Relaxed structures: TaMo3

Films of TaMo3 were cut with (001), (100) or (101) faces. Each has the bulk's composition, and bare surfaces. Indices refer to the conventional cell of the ordered crystal (P4/nmm). On the cubic axes of the simpler crystal in which Mo and Ta aren't told apart, (001) is of the type {100}, (100) is of the type {100} and (101) is of the type {410}. The in-plane lattice was held at the bulk's, and all atoms relaxed.

The (001) surface of TaMo3 (P4/nmm), 12.7 Å film, relaxed in r2SCAN:
8
Lattice="3.1779 0 0 0 3.1779 0 0 0 24.197" pbc="T T F"
Mo 0 1.589 6.649
Ta 1.589 0 8.102
Mo 0 1.589 9.783
Mo 1.589 0 11.296
Mo 0 1.589 12.901
Mo 1.589 0 14.414
Ta 0 1.589 16.095
Mo 1.589 0 17.548

The (001) surface of TaMo3 (P4/nmm), 12.7 Å film, relaxed in PBEsol:
8
Lattice="3.158 0 0 0 3.158 0 0 0 24.197" pbc="T T F"
Mo 0 1.579 6.685
Ta 1.579 0 8.134
Mo 0 1.579 9.79
Mo 1.579 0 11.309
Mo 0 1.579 12.888
Mo 1.579 0 14.408
Ta 0 1.579 16.063
Mo 1.579 0 17.512

The (100) surface of TaMo3 (P4/nmm), 9.5 Å film, relaxed in r2SCAN:
24
Lattice="3.1779 0 0 0 12.8004 0 0 0 20.8909" pbc="T T F"
Ta 0 10.373 6.449
Mo 0 0.305 6.565
Mo 0 4.193 6.601
Mo 0 7.502 6.696
Ta 1.589 2.38 7.907
Mo 1.589 5.616 7.974
Mo 1.589 8.782 8.139
Mo 1.589 11.938 8.125
Mo 0 0.755 9.6
Mo 0 4.058 9.578
Mo 0 7.203 9.744
Ta 0 10.367 9.764
Ta 1.589 2.434 11.127
Mo 1.589 5.598 11.146
Mo 1.589 8.743 11.313
Mo 1.589 12.046 11.291
Mo 0 0.862 12.766
Mo 0 4.019 12.752
Mo 0 7.184 12.917
Ta 0 10.42 12.984
Mo 1.589 5.299 14.195
Mo 1.589 8.607 14.29
Mo 1.589 12.495 14.326
Ta 1.589 2.428 14.442

The (100) surface of TaMo3 (P4/nmm), 9.5 Å film, relaxed in PBEsol:
24
Lattice="3.158 0 0 0 12.7127 0 0 0 20.8909" pbc="T T F"
Ta 0 10.315 6.482
Mo 0 0.35 6.603
Mo 0 4.177 6.628
Mo 0 7.392 6.725
Ta 1.579 2.37 7.926
Mo 1.579 5.588 8.013
Mo 1.579 8.724 8.145
Mo 1.579 11.866 8.14
Mo 0 0.755 9.604
Mo 0 4.025 9.584
Mo 0 7.157 9.735
Ta 0 10.299 9.747
Ta 1.579 2.414 11.144
Mo 1.579 5.555 11.156
Mo 1.579 8.687 11.307
Mo 1.579 11.958 11.287
Mo 0 3.989 12.746
Mo 0 0.846 12.751
Mo 0 7.125 12.878
Ta 0 10.343 12.964
Mo 1.579 5.32 14.166
Mo 1.579 8.536 14.263
Mo 1.579 12.362 14.288
Ta 1.579 2.398 14.408

The (101) surface of TaMo3 (P4/nmm), 9.2 Å film, relaxed in r2SCAN:
24
Lattice="13.189 0 0 0 3.1779 0 0 0 21.8157" pbc="T T F"
Ta 10.005 1.589 6.644
Mo 5.023 0 7.11
Mo 13.122 1.589 7.383
Mo 8.172 0 7.668
Mo 3.303 1.589 7.987
Mo 11.296 0 8.401
Mo 6.27 1.589 8.794
Ta 1.207 0 9.089
Ta 9.311 1.589 9.607
Mo 4.285 0 9.964
Mo 12.405 1.589 10.322
Mo 7.338 0 10.765
Mo 2.41 1.589 11.051
Mo 10.532 0 11.494
Mo 5.462 1.589 11.851
Ta 0.436 0 12.209
Ta 8.541 1.589 12.726
Mo 3.478 0 13.021
Mo 11.641 1.589 13.415
Mo 6.445 0 13.828
Mo 1.576 1.589 14.148
Mo 9.815 0 14.433
Mo 4.725 1.589 14.705
Ta 12.931 0 15.171

The (101) surface of TaMo3 (P4/nmm), 9.2 Å film, relaxed in PBEsol:
24
Lattice="13.0991 0 0 0 3.158 0 0 0 21.8157" pbc="T T F"
Ta 9.938 1.579 6.666
Mo 4.999 0 7.141
Mo 13.029 1.579 7.4
Mo 8.108 0 7.684
Mo 3.267 1.579 8.007
Mo 11.212 0 8.42
Mo 6.228 1.579 8.818
Ta 1.203 0 9.101
Ta 9.247 1.579 9.611
Mo 4.256 0 9.969
Mo 12.323 1.579 10.32
Mo 7.294 0 10.768
Mo 2.388 1.579 11.048
Mo 10.457 0 11.495
Mo 5.425 1.579 11.847
Ta 0.434 0 12.205
Ta 8.478 1.579 12.715
Mo 3.453 0 12.998
Mo 11.568 1.579 13.396
Mo 6.414 0 13.809
Mo 1.573 1.579 14.131
Mo 9.751 0 14.416
Mo 4.682 1.579 14.675
Ta 12.842 0 15.15
